Computed properties of Cs2PuO2Br4 (C2/m)

Cs2PuO2Br4 was built from Cs2PuO2Cl4 (C2/m) by replacing Cl by Br.

Structure relaxed by PBEsol in the program VASP. Also run on that structure: r2SCAN (VASP). Relaxed separately: the machine-learned potential SevenNet-0.

Computing times, on virtual CPUs of a shared Intel Xeon server
Method | k-points | One run
PBEsol (VASP) | 4×4×5 | 3.2 min on 16 CPUs
r2SCAN (VASP) | 4×4×5 | 16 min on 6 CPUs
HSE06 (VASP) | 3×3×3 | 17 min on 16 CPUs
SevenNet-0 | n/a | under 1 s on 1 CPU
One run is the wall time to compute the 9-atom cell from scratch, at fixed geometry with those k-points, plus any analysis of its bands, orbitals and charges, which differs between methods. Semilocal runs correct the energies, forces and stresses of HSE06 (VASP) for a coarse k-mesh, and a single run's time leaves them out.

The formation energy's elemental references include the Br2 molecule. In compounds of U, Np and Pu the orbital moment opposes the spin and is usually the larger, so a spin moment doesn't compare with a measured moment. Spin-orbit coupling is strong in a 5f shell, and a method leaves it out unless its name or settings say otherwise. Spin-orbit coupling splits 5f bands by about 1 eV, so the gaps, masses and densities of states of a method without it are rough. Energies that count from Pu use its fcc form with parallel spins, and not the stable α phase. PBEsol: Without a Hubbard U, the 5f levels lie too near the Fermi level, and PBEsol's volumes for magnetic 5f compounds are typically 4 to 5% below the measured ones. r2SCAN: A partly filled 5f shell can settle in one of several states, which need not be the lowest, nor the same in every cell. The spins were started parallel, and another order may lie lower.

Monoclinic, C2/m (No. 12), with a = 12.191 Å, b = 7.896 Å, c = 6.080 Å, β = 101.5°
O 4i (0.1150, 0, 0.230)
Br 8j (0.3998, 0.245, 0.205)
Cs 4i (0.6673, 0, 0.321)
Pu 2a (0, 0, 0)

Property | PBEsol | SevenNet-0 | r2SCAN
Band gap (eV) | n/a | n/a | 0.93
Formation energy (eV/atom) | −2.028 | −1.992 | n/a
Spin moment per atom (μB) | 0.22 | n/a | 0.22
Volume per atom (Å³) | 31.86 | 35.47 | n/a

At 0 K, SevenNet-0 finds no imaginary vibration in a supercell of 72 atoms.